Relaxed structures: Fe2PtNiB2

In Fe2PtNiB2, a fraction x of the Ni atoms was replaced by Pd. Every composition used one cell of 12 atoms with 2 of these sites, and the atoms and the lattice relaxed.

Fe2PtPdB2 (Fmm2), spin-polarized, relaxed in PBE (VASP):
{"group": "Fmm2", "cell": {"a": 4.596, "b": 7.365, "c": 7.73}, "sites": [["B", "8b", 0.25, 0.25, 0.2496], ["Fe", "8c", 0, 0.1731, 0.4992], ["Pd", "4a", 0, 0, 0.8324], ["Pt", "4a", 0, 0, 0.1701]]}
